Relaxed structures from a DFT study of SiGe (F-43m) with N on 3.7% of the Si sites (8.7×10²⁰ cm⁻³); ordered alloy, periodic array of neutral dopants, at the undoped r2SCAN lattice

They can include metastable forms, forms that only their symmetry keeps from distorting, and reference structures, such as a clean host or a free molecule. Many lattices were held, and may come from another functional.

A doped cell (Ge27Si26N), relaxed in r2SCAN on the undoped crystal's lattice:
{"group": "F-43m", "cell": {"a": 16.64}, "sites": [["Ge", "4a", 0, 0, 0], ["Ge", "16e", 0.1666, 0.1666, 0.6666], ["Ge", "16e", 0.1751, 0.1751, 0.3249], ["Ge", "24f", 0, 0, 0.3335], ["Ge", "48h", 0, 0.1665, 0.8335], ["N", "4c", 0.25, 0.25, 0.25], ["Si", "16e", 0.0832, 0.0832, 0.9168], ["Si", "16e", 0.0833, 0.0833, 0.5833], ["Si", "24g", 0.0832, 0.25, 0.75], ["Si", "48h", 0.0857, 0.0857, 0.2495]]}
